Relaxed structures: CdZn3Te4

In CdZn3Te4, one Te atom in 16 (next to 2 Cd and 2 Zn) was replaced by Cl, Sb or Bi. All runs used one cell of 32 atoms, in which the atoms and the lattice relaxed.

CdZn3Te4 (P-4m2), relaxed in r2SCAN+rVV10+SOC (our DFT code):
{"group": "P-4m2", "cell": {"a": 4.366, "c": 12.45}, "sites": [["Cd", "1d", 0, 0, 0.5], ["Te", "2g", 0, 0.5, 0.12], ["Te", "2g", 0, 0.5, 0.6405], ["Zn", "1a", 0, 0, 0], ["Zn", "2f", 0.5, 0.5, 0.2401]]}

Cl substituting for Te (next to 2 Cd and 2 Zn) in CdZn3Te4 (P-4m2), 1 in 16, relaxed in r2SCAN (our DFT code):
32
Lattice="0 8.7523 -0.0001 -8.7062 0 0 4.3531 4.376 12.6035" pbc="T T T"
Zn -4.344 4.376 0.008
Zn -0.009 4.376 0.008
Zn -8.7 8.752 0.004
Zn -4.36 8.752 0.004
Te -4.327 2.183 1.525
Te -0.026 2.183 1.525
Te -4.327 6.569 1.526
Te -0.026 6.569 1.526
Zn -6.53 2.255 2.948
Zn -6.53 6.499 2.949
Zn -2.177 2.161 3.094
Zn -2.177 6.59 3.094
Cl -6.53 8.751 4.12
Te -6.53 4.376 4.556
Te -2.177 4.376 4.552
Te -2.177 8.752 4.624
Cd -4.552 8.752 6.242
Cd 0.199 8.752 6.242
Cd -4.339 4.376 6.344
Cd -0.014 4.376 6.344
Te -4.364 6.584 8.066
Te 0.01 6.584 8.066
Te -4.364 10.92 8.066
Te 0.011 10.92 8.066
Zn -2.177 6.57 9.575
Zn 2.177 6.551 9.582
Zn -2.177 10.933 9.575
Zn 2.177 10.953 9.582
Te -2.177 4.376 11.099
Te 2.177 4.376 11.106
Te -2.177 8.752 11.104
Te 2.177 8.752 11.087

Cl substituting for Te (next to 2 Cd and 2 Zn) in CdZn3Te4 (P-4m2), 1 in 16, relaxed in PBEsol (our DFT code):
32
Lattice="0 8.6986 -0.0004 -8.6618 0 0 4.3309 4.3487 12.4362" pbc="T T T"
Zn -4.336 4.35 0.013
Zn 0.005 4.35 0.013
Te -4.325 2.164 1.506
Te -0.006 2.164 1.506
Te -4.325 6.534 1.507
Te -0.006 6.534 1.507
Zn -6.496 2.205 2.969
Zn -2.165 2.17 3.017
Zn -6.496 6.495 2.971
Zn -2.165 6.528 3.016
Cl -6.496 8.699 4.226
Te -6.496 4.349 4.504
Te -2.165 4.349 4.487
Te -2.165 8.698 4.504
Cd -4.319 4.349 6.249
Cd -0.012 4.349 6.249
Cd -4.44 8.698 6.155
Cd 0.109 8.698 6.155
Te -4.345 6.546 7.945
Te 0.015 6.546 7.945
Te -4.346 10.849 7.945
Te 0.015 10.849 7.945
Zn -2.165 6.533 9.431
Zn -2.165 10.862 9.43
Zn 2.165 6.522 9.454
Zn 2.165 10.873 9.454
Te -2.165 4.348 10.931
Te 2.165 4.348 10.946
Te -2.165 8.698 10.944
Te 2.165 8.698 10.952
Zn -4.323 4.348 12.431
Zn -0.008 4.348 12.431

Cl substituting for Te (next to 2 Cd and 2 Zn) in CdZn3Te4 (P-4m2), 1 in 16, relaxed in r2SCAN+rVV10+SOC (our DFT code):
32
Lattice="0 8.6949 -0.0002 -8.6369 0 0 4.3185 4.3472 12.553" pbc="T T T"
Zn -4.3 4.347 0.012
Zn -0.019 4.347 0.012
Zn -8.627 8.694 0.005
Zn -4.328 8.694 0.005
Te -4.283 2.168 1.52
Te -0.035 2.168 1.52
Te -4.284 6.527 1.52
Te -0.035 6.527 1.52
Zn -6.478 2.255 2.924
Zn -6.478 6.443 2.925
Zn -2.159 2.127 3.103
Zn -2.159 6.567 3.103
Cl -6.478 8.695 4.044
Te -6.478 4.348 4.544
Te -2.159 4.347 4.529
Te -2.159 8.694 4.651
Cd -4.587 8.694 6.208
Cd 0.269 8.694 6.208
Cd -4.296 4.347 6.324
Cd -0.022 4.347 6.324
Te -4.328 6.546 8.032
Te 0.01 6.546 8.032
Te -4.328 10.843 8.031
Te 0.01 10.843 8.031
Zn -2.159 6.535 9.537
Zn 2.159 6.501 9.542
Zn -2.159 10.854 9.537
Zn 2.159 10.887 9.542
Te -2.159 4.347 11.048
Te 2.159 8.694 11.034
Te 2.159 4.347 11.063
Te -2.159 8.694 11.07

Cl substituting for Te (next to 2 Cd and 2 Zn) in CdZn3Te4 (P-4m2), 1 in 16, relaxed in HSE06 (our DFT code):
32
Lattice="0 8.7912 0.0001 -8.7502 0 0 4.3751 4.3957 12.6653" pbc="T T T"
Zn -4.367 4.396 0.001
Zn -0.009 4.396 0.001
Zn -4.376 8.792 0.008
Zn 0.001 8.792 0.008
Te -4.347 2.197 1.535
Te -0.028 2.197 1.535
Te -4.346 6.595 1.535
Te -0.029 6.595 1.535
Zn -6.563 2.246 2.967
Zn -6.563 6.54 2.966
Zn -2.188 2.179 3.114
Zn -2.188 6.612 3.115
Cl -6.563 8.792 4.138
Te -6.563 4.395 4.576
Te -2.188 4.396 4.592
Te -2.188 8.791 4.647
Cd -4.53 8.791 6.299
Cd 0.155 8.791 6.299
Cd -4.371 4.395 6.365
Cd -0.004 4.395 6.365
Te -4.383 6.603 8.098
Te 0.008 6.603 8.098
Te -4.383 10.979 8.098
Te 0.008 10.979 8.098
Zn -2.188 6.59 9.62
Zn 2.188 6.581 9.619
Zn -2.188 10.992 9.62
Zn 2.188 11.001 9.619
Te -2.188 8.791 11.149
Te 2.188 8.791 11.134
Te -2.188 4.396 11.166
Te 2.188 4.396 11.155

Cl substituting for Te (next to 2 Cd and 2 Zn) in CdZn3Te4 (P-4m2), 1 in 16, relaxed in LDA (CP2K):
32
Lattice="0 8.6301 -0.0001 -8.5918 0 0 4.2959 4.3149 12.3663" pbc="T T T"
Zn -4.297 4.315 0.018
Zn 0.001 4.315 0.018
Te -4.286 2.147 1.499
Te -0.01 2.147 1.499
Te -4.286 6.484 1.5
Te -0.01 6.484 1.5
Zn -6.444 2.18 2.947
Zn -6.444 6.452 2.948
Zn -2.148 2.142 3.01
Zn -2.148 6.486 3.01
Cl -6.444 8.631 4.145
Te -6.444 4.316 4.468
Te -2.148 4.314 4.458
Te -2.148 8.629 4.501
Cd -4.443 8.63 6.116
Cd 0.147 8.63 6.116
Cd -4.286 4.315 6.212
Cd -0.009 4.315 6.212
Te -4.31 6.496 7.906
Te 0.014 6.496 7.906
Te -4.31 10.764 7.905
Te 0.014 10.764 7.905
Zn -2.148 6.485 9.38
Zn 2.148 6.469 9.403
Zn -2.148 10.773 9.38
Zn 2.148 10.79 9.403
Te -2.148 4.314 10.868
Te 2.148 4.315 10.887
Te -2.148 8.629 10.889
Te 2.148 8.63 10.89
Zn -4.287 4.315 12.363
Zn -0.009 4.315 12.363

Sb substituting for Te (next to 2 Cd and 2 Zn) in CdZn3Te4 (P-4m2), 1 in 16, relaxed in r2SCAN (our DFT code):
32
Lattice="0 8.7473 0 -8.6918 0 0 4.3459 4.3737 12.6504" pbc="T T T"
Zn -4.337 8.747 0.017
Zn -0.009 8.747 0.017
Te -4.34 2.199 1.511
Te -0.006 2.199 1.511
Te -4.34 6.549 1.511
Te -0.006 6.549 1.511
Zn -6.519 2.151 3.049
Zn -2.173 2.182 3.046
Zn -6.519 6.596 3.049
Zn -2.173 6.565 3.046
Te -6.519 4.374 4.527
Te -2.173 4.374 4.548
Sb -6.519 8.747 4.498
Te -2.173 8.747 4.575
Cd -4.359 4.374 6.318
Cd 0.013 4.374 6.318
Cd -4.445 8.747 6.337
Cd 0.099 8.747 6.337
Te -4.335 6.553 8.106
Te -0.011 6.553 8.106
Te -4.335 10.942 8.106
Te -0.011 10.942 8.106
Zn 2.173 6.547 9.601
Zn -2.173 6.553 9.633
Zn -2.173 10.942 9.633
Zn 2.173 10.948 9.601
Te 2.173 4.374 11.132
Te -2.173 8.747 11.135
Te 2.173 8.747 11.097
Te -2.173 4.374 11.155
Zn 0.018 8.747 12.637
Zn 4.328 8.747 12.637

Sb substituting for Te (next to 2 Cd and 2 Zn) in CdZn3Te4 (P-4m2), 1 in 16, relaxed in PBEsol (our DFT code):
32
Lattice="0 8.678 0 -8.6173 0 0 4.3087 4.339 12.5355" pbc="T T T"
Zn -4.299 8.678 0.02
Zn -0.01 8.678 0.02
Te -4.302 2.183 1.499
Te -0.006 2.183 1.499
Te -4.302 6.495 1.499
Te -0.006 6.495 1.499
Zn -6.463 2.139 3.023
Zn -2.154 2.162 3.025
Zn -6.463 6.539 3.023
Zn -2.154 6.516 3.025
Te -6.463 4.339 4.49
Te -2.154 4.339 4.51
Sb -6.463 8.678 4.458
Te -2.154 8.678 4.541
Cd -4.321 4.339 6.26
Cd 0.012 4.339 6.26
Cd -4.404 8.678 6.28
Cd 0.096 8.678 6.28
Te -4.296 6.501 8.026
Te -0.013 6.501 8.026
Te -4.296 10.855 8.026
Te -0.013 10.855 8.026
Zn -2.154 6.5 9.545
Zn 2.154 6.493 9.508
Zn -2.154 10.856 9.545
Zn 2.154 10.862 9.508
Te 2.154 4.339 11.029
Te -2.154 8.678 11.032
Te 2.154 8.678 10.989
Te -2.154 4.339 11.055
Zn 0.02 8.678 12.521
Zn 4.288 8.678 12.521

Sb substituting for Te (next to 2 Cd and 2 Zn) in CdZn3Te4 (P-4m2), 1 in 16, relaxed in r2SCAN+rVV10+SOC (our DFT code):
32
Lattice="0 8.7115 0 -8.6581 0 0 4.329 4.3558 12.5454" pbc="T T T"
Zn -4.319 8.712 0.02
Zn -0.01 8.712 0.02
Te -4.325 2.19 1.499
Te -0.005 2.19 1.499
Te -4.325 6.522 1.499
Te -0.005 6.522 1.499
Zn -6.494 2.14 3.033
Zn -2.165 2.17 3.022
Zn -2.165 6.542 3.022
Zn -6.494 6.571 3.033
Te -6.494 4.356 4.485
Te -2.165 4.356 4.509
Sb -6.494 8.712 4.463
Te -2.165 8.712 4.539
Cd -4.344 4.356 6.265
Cd 0.015 4.356 6.265
Cd -4.425 8.712 6.273
Cd 0.096 8.712 6.273
Te -4.317 6.529 8.036
Te -0.012 6.529 8.036
Te -4.317 10.894 8.036
Te -0.012 10.894 8.036
Zn 2.165 6.52 9.519
Zn 2.165 10.903 9.519
Zn -2.165 6.526 9.554
Zn -2.165 10.897 9.554
Te 2.165 4.356 11.039
Te -2.165 8.712 11.044
Te 2.165 8.712 11.005
Te -2.165 4.356 11.064
Zn 0.019 8.712 12.534
Zn 4.311 8.712 12.534

Sb substituting for Te (next to 2 Cd and 2 Zn) in CdZn3Te4 (P-4m2), 1 in 16, relaxed in HSE06 (our DFT code):
32
Lattice="0 8.8021 0 -8.7301 0 0 4.3651 4.401 12.6845" pbc="T T T"
Zn -4.357 8.802 0.016
Zn -0.008 8.802 0.016
Te -4.359 2.211 1.516
Te -0.006 2.211 1.516
Te -4.359 6.591 1.516
Te -0.006 6.591 1.516
Zn -6.548 2.176 3.062
Zn -2.183 2.202 3.056
Zn -6.548 6.627 3.062
Zn -2.183 6.6 3.056
Sb -6.548 8.802 4.51
Te -6.548 4.401 4.555
Te -2.183 4.401 4.572
Te -2.183 8.802 4.594
Cd -4.377 4.401 6.335
Cd 0.012 4.401 6.335
Cd -4.459 8.802 6.37
Cd 0.094 8.802 6.37
Te -4.356 6.591 8.115
Te -0.009 6.591 8.115
Te -4.356 11.013 8.115
Te -0.009 11.013 8.115
Zn 2.183 6.588 9.624
Zn 2.183 11.017 9.624
Zn -2.183 6.595 9.652
Zn -2.183 11.01 9.652
Te 2.183 8.802 11.125
Te -2.183 4.401 11.177
Te 2.183 4.401 11.159
Te -2.183 8.802 11.159
Zn 0.016 8.802 12.672
Zn 4.349 8.802 12.672

Sb substituting for Te (next to 2 Cd and 2 Zn) in CdZn3Te4 (P-4m2), 1 in 16, relaxed in LDA (CP2K):
32
Lattice="0 8.6225 0 -8.5648 0 0 4.2824 4.3112 12.4448" pbc="T T T"
Zn -4.272 8.622 0.02
Zn -0.01 8.622 0.02
Te -4.277 2.168 1.489
Te -0.005 2.168 1.489
Te -4.277 6.454 1.489
Te -0.005 6.454 1.489
Zn -6.424 2.122 3.004
Zn -2.141 2.148 3.002
Zn -6.424 6.5 3.004
Zn -2.141 6.475 3.002
Sb -6.424 8.622 4.424
Te -6.424 4.311 4.452
Te -2.141 4.311 4.473
Te -2.141 8.622 4.505
Cd -4.295 4.311 6.214
Cd 0.013 4.311 6.214
Cd -4.381 8.622 6.229
Cd 0.099 8.622 6.229
Te -4.27 6.461 7.971
Te -0.012 6.461 7.971
Te -4.27 10.784 7.971
Te -0.012 10.784 7.971
Zn 2.141 6.452 9.44
Zn 2.141 10.793 9.44
Zn -2.141 6.46 9.476
Zn -2.141 10.785 9.476
Te 2.141 4.311 10.949
Te 2.141 8.622 10.91
Te -2.141 4.311 10.975
Te -2.141 8.622 10.954
Zn 0.02 8.622 12.431
Zn 4.262 8.622 12.431

Bi substituting for Te (next to 2 Cd and 2 Zn) in CdZn3Te4 (P-4m2), 1 in 16, relaxed in r2SCAN (our DFT code):
32
Lattice="0 8.766 0 -8.6965 0 0 4.3482 4.383 12.6884" pbc="T T T"
Zn -4.336 8.766 0.02
Zn -0.012 8.766 0.02
Te -4.329 2.211 1.502
Te -0.019 2.211 1.502
Te -4.329 6.555 1.502
Te -0.019 6.555 1.502
Zn -6.522 2.219 3.003
Zn -6.522 6.547 3.003
Zn -2.174 2.189 3.059
Zn -2.174 6.577 3.059
Bi -6.522 8.766 4.498
Te -6.522 4.383 4.554
Te -2.174 4.383 4.56
Te -2.174 8.766 4.589
Cd -4.35 4.383 6.342
Cd 0.002 4.383 6.342
Cd -4.41 8.766 6.404
Cd 0.062 8.766 6.404
Te -4.331 6.553 8.143
Te -0.017 6.553 8.143
Te -4.331 10.979 8.143
Te -0.017 10.979 8.143
Zn 2.174 6.554 9.63
Zn 2.174 10.978 9.63
Zn -2.174 6.559 9.679
Zn -2.174 10.973 9.679
Te 2.174 8.766 11.109
Te -2.174 4.383 11.205
Te 2.174 4.383 11.168
Te -2.174 8.766 11.168
Zn 0.028 8.766 12.656
Zn 4.32 8.766 12.656

Bi substituting for Te (next to 2 Cd and 2 Zn) in CdZn3Te4 (P-4m2), 1 in 16, relaxed in PBEsol (our DFT code):
32
Lattice="0 8.6972 0 -8.6218 0 0 4.3109 4.3486 12.5749" pbc="T T T"
Zn -4.298 8.697 0.023
Zn -0.013 8.697 0.023
Te -4.291 2.196 1.49
Te -0.02 2.196 1.49
Te -4.291 6.501 1.49
Te -0.02 6.501 1.49
Zn -6.466 2.208 2.978
Zn -2.155 2.169 3.038
Zn -6.466 6.489 2.978
Zn -2.155 6.528 3.038
Te -6.466 4.349 4.52
Te -2.155 4.349 4.521
Bi -6.466 8.697 4.456
Te -2.155 8.697 4.555
Cd -4.311 4.349 6.284
Cd 0 4.349 6.284
Cd -4.37 8.697 6.349
Cd 0.059 8.697 6.349
Te -4.292 6.501 8.064
Te -0.019 6.501 8.064
Te -4.292 10.894 8.064
Te -0.019 10.894 8.064
Zn 2.155 6.5 9.538
Zn 2.155 10.895 9.538
Zn -2.155 6.507 9.593
Zn -2.155 10.888 9.593
Te 2.155 8.697 10.999
Te -2.155 4.349 11.107
Te 2.155 4.349 11.066
Te -2.155 8.697 11.067
Zn 0.031 8.697 12.541
Zn 4.28 8.697 12.541

Bi substituting for Te (next to 2 Cd and 2 Zn) in CdZn3Te4 (P-4m2), 1 in 16, relaxed in r2SCAN+rVV10+SOC (our DFT code):
32
Lattice="0 8.7268 0 -8.6695 0 0 4.3347 4.3634 12.5792" pbc="T T T"
Zn -4.323 8.727 0.019
Zn -0.011 8.727 0.019
Te -4.317 2.199 1.492
Te -0.018 2.199 1.492
Te -4.317 6.528 1.492
Te -0.018 6.528 1.492
Zn -6.502 2.211 2.98
Zn -2.167 2.176 3.035
Zn -6.502 6.516 2.98
Zn -2.167 6.551 3.035
Te -6.502 4.363 4.515
Te -2.167 4.363 4.519
Bi -6.502 8.727 4.465
Te -2.167 8.727 4.551
Cd -4.336 4.363 6.287
Cd 0.001 4.363 6.287
Cd -4.385 8.727 6.337
Cd 0.05 8.727 6.337
Te -4.319 6.527 8.071
Te -0.016 6.527 8.071
Te -4.319 10.926 8.071
Te -0.016 10.926 8.071
Zn 2.167 6.525 9.546
Zn 2.167 10.928 9.546
Zn -2.167 6.531 9.594
Zn -2.167 10.923 9.594
Te 2.167 8.727 11.017
Te -2.167 4.363 11.107
Te 2.167 4.363 11.072
Te -2.167 8.727 11.074
Zn 0.027 8.727 12.55
Zn 4.308 8.727 12.55

Bi substituting for Te (next to 2 Cd and 2 Zn) in CdZn3Te4 (P-4m2), 1 in 16, relaxed in HSE06 (our DFT code):
32
Lattice="0 8.7943 0 -8.7424 0 0 4.3712 4.3972 12.7438" pbc="T T T"
Zn -4.36 8.794 0.017
Zn -0.011 8.794 0.017
Te -4.349 2.218 1.513
Te -0.022 2.218 1.513
Te -4.349 6.576 1.513
Te -0.022 6.576 1.513
Zn -6.557 2.233 3.011
Zn -6.557 6.562 3.011
Zn -2.186 2.199 3.08
Zn -2.186 6.595 3.08
Bi -6.557 8.794 4.532
Te -6.557 4.397 4.591
Te -2.186 4.397 4.596
Te -2.186 8.794 4.622
Cd -4.37 4.397 6.371
Cd -0.001 4.397 6.371
Cd -4.424 8.794 6.439
Cd 0.053 8.794 6.439
Te -4.355 6.573 8.168
Te -0.016 6.573 8.168
Te -4.355 11.016 8.168
Te -0.016 11.016 8.168
Zn -2.186 6.58 9.711
Zn 2.186 6.575 9.666
Zn -2.186 11.009 9.711
Zn 2.186 11.014 9.666
Te -2.186 4.397 11.25
Te 2.186 4.397 11.214
Te -2.186 8.794 11.211
Te 2.186 8.794 11.155
Zn 0.026 8.794 12.709
Zn 4.345 8.794 12.709

Bi substituting for Te (next to 2 Cd and 2 Zn) in CdZn3Te4 (P-4m2), 1 in 16, relaxed in LDA (CP2K):
32
Lattice="0 8.6388 0 -8.5688 0 0 4.2844 4.3194 12.4797" pbc="T T T"
Zn -4.271 8.639 0.023
Zn -0.013 8.639 0.023
Te -4.267 2.18 1.481
Te -0.018 2.18 1.481
Te -4.267 6.459 1.481
Te -0.018 6.459 1.481
Zn -6.427 2.181 2.965
Zn -2.142 2.155 3.013
Zn -6.427 6.458 2.965
Zn -2.142 6.484 3.013
Bi -6.427 8.639 4.427
Te -6.427 4.319 4.477
Te -2.142 4.319 4.483
Te -2.142 8.639 4.515
Cd -4.287 4.319 6.235
Cd 0.003 4.319 6.235
Cd -4.346 8.639 6.292
Cd 0.062 8.639 6.292
Te -4.266 6.459 8.005
Te -0.018 6.459 8.005
Te -4.266 10.818 8.005
Te -0.018 10.818 8.005
Zn -2.142 6.464 9.518
Zn 2.142 6.458 9.466
Zn -2.142 10.813 9.518
Zn 2.142 10.82 9.466
Te 2.142 8.639 10.92
Te -2.142 4.319 11.022
Te 2.142 4.319 10.982
Te -2.142 8.639 10.984
Zn 0.03 8.639 12.449
Zn 4.255 8.639 12.449
